Trigonal TaV2MoSe6 from first principles

TaV2MoSe6 was derived from TaV2MoO6 (R3; itself made from V3MoO6 by substitution) by replacing O by Se.

PBE: plane-wave DFT (Quantum ESPRESSO), gave the structure

Computing times, on virtual CPUs of a shared server
Method | k-points | One run
PBE (Quantum ESPRESSO) | 7×7×7 | 5.4 min on 16 CPUs
MS2 (VASP) | 7×7×7 | not given
One run is the wall time to compute the 10-atom cell from scratch, at fixed geometry with those k-points, plus any analysis of its bands, orbitals and charges, which differs between methods.

The density of states is a broadened average over interpolated bands, and can be 20% or more from the value at the Fermi level itself. The spins were started parallel, and another order may lie lower.

data_TaV2MoSe6
_symmetry_space_group_name_H-M 'R3'
_symmetry_Int_Tables_number 146
_cell_length_a 6.242
_cell_length_b 6.242
_cell_length_c 17.742
_cell_angle_alpha 90
_cell_angle_beta 90
_cell_angle_gamma 120
loop_
_atom_site_label
_atom_site_fract_x
_atom_site_fract_y
_atom_site_fract_z
Se1 0.3316 0.3423 0.0818
Se2 0.0069 0.3442 0.2512
V1 0 0 0.3313
V2 0 0 0.6709
Mo1 0 0 0.8324
Ta1 0 0 0.1665

Property | PBE
Formation energy (eV/atom) | −0.563
Spin moment per atom (μB) | 0.31
Volume per atom (Å³) | 19.96
Density of states at E_F (states/eV per atom) | 0.61

It has no band gap in PBE.